Relaxed structures: MgY2Co2

In MgY2Co2 at 1.5 GPa, every Y atom was replaced by Sc or Dy. Each began in the structure of MgY2Co2, and the atoms and the lattice relaxed at 1.5 GPa within its symmetry.

MgY2Co2 (Immm), at 1.5 GPa, relaxed in PBEsol (our DFT code):
{"group": "Immm", "cell": {"a": 4.149, "b": 5.552, "c": 8.081}, "sites": [["Co", "4g", 0, 0.3019, 0], ["Mg", "2b", 0, 0.5, 0.5], ["Y", "4i", 0, 0, 0.2911]]}

MgY2Co2 (Immm), at 1.5 GPa, relaxed in TM (VASP):
{"group": "Immm", "cell": {"a": 4.152, "b": 5.582, "c": 8.148}, "sites": [["Co", "4g", 0, 0.3009, 0], ["Mg", "2b", 0, 0.5, 0.5], ["Y", "4i", 0, 0, 0.2912]]}

MgY2Co2 (Immm), at 1.5 GPa, relaxed in HISS (our DFT code) (doubtful: it relaxed to a cell whose proportions differ from the given one's by over 8%):
{"group": "Immm", "cell": {"a": 4.424, "b": 5.55, "c": 7.837}, "sites": [["Co", "4g", 0, 0.3089, 0], ["Mg", "2b", 0, 0.5, 0.5], ["Y", "4i", 0, 0, 0.2855]]}

MgY2Co2 (Immm), at 1.5 GPa, relaxed in LDA (CP2K):
{"group": "Immm", "cell": {"a": 4.144, "b": 5.492, "c": 7.922}, "sites": [["Co", "4g", 0, 0.3023, 0], ["Mg", "2b", 0, 0.5, 0.5], ["Y", "4i", 0, 0, 0.2898]]}

MgSc2Co2 (Immm), at 1.5 GPa, relaxed in PBEsol (our DFT code):
{"group": "Immm", "cell": {"a": 4.087, "b": 5.328, "c": 7.344}, "sites": [["Co", "4g", 0, 0.2953, 0], ["Mg", "2b", 0, 0.5, 0.5], ["Sc", "4i", 0, 0, 0.2905]]}

MgSc2Co2 (Immm), at 1.5 GPa, relaxed in r2SCAN (our DFT code):
{"group": "Immm", "cell": {"a": 4.115, "b": 5.367, "c": 7.421}, "sites": [["Co", "4g", 0, 0.2984, 0], ["Mg", "2b", 0, 0.5, 0.5], ["Sc", "4i", 0, 0, 0.2896]]}

MgSc2Co2 (Immm), at 1.5 GPa, relaxed in TM (VASP):
{"group": "Immm", "cell": {"a": 4.072, "b": 5.358, "c": 7.441}, "sites": [["Co", "4g", 0, 0.295, 0], ["Mg", "2b", 0, 0.5, 0.5], ["Sc", "4i", 0, 0, 0.2909]]}

MgSc2Co2 (Immm), at 1.5 GPa, relaxed in HSE06 (our DFT code):
{"group": "Immm", "cell": {"a": 4.151, "b": 5.345, "c": 7.334}, "sites": [["Co", "4g", 0, 0.2983, 0], ["Mg", "2b", 0, 0.5, 0.5], ["Sc", "4i", 0, 0, 0.2877]]}

MgSc2Co2 (Immm), at 1.5 GPa, relaxed in LDA (CP2K):
{"group": "Immm", "cell": {"a": 4.092, "b": 5.266, "c": 7.168}, "sites": [["Co", "4g", 0, 0.2945, 0], ["Mg", "2b", 0, 0.5, 0.5], ["Sc", "4i", 0, 0, 0.2895]]}

MgDy2Co2 (Immm), at 1.5 GPa, spin-polarized, relaxed in PBEsol (our DFT code):
{"group": "Immm", "cell": {"a": 4.141, "b": 5.515, "c": 7.963}, "sites": [["Co", "4g", 0, 0.2967, 0], ["Dy", "4i", 0, 0, 0.2934], ["Mg", "2b", 0, 0.5, 0.5]]}
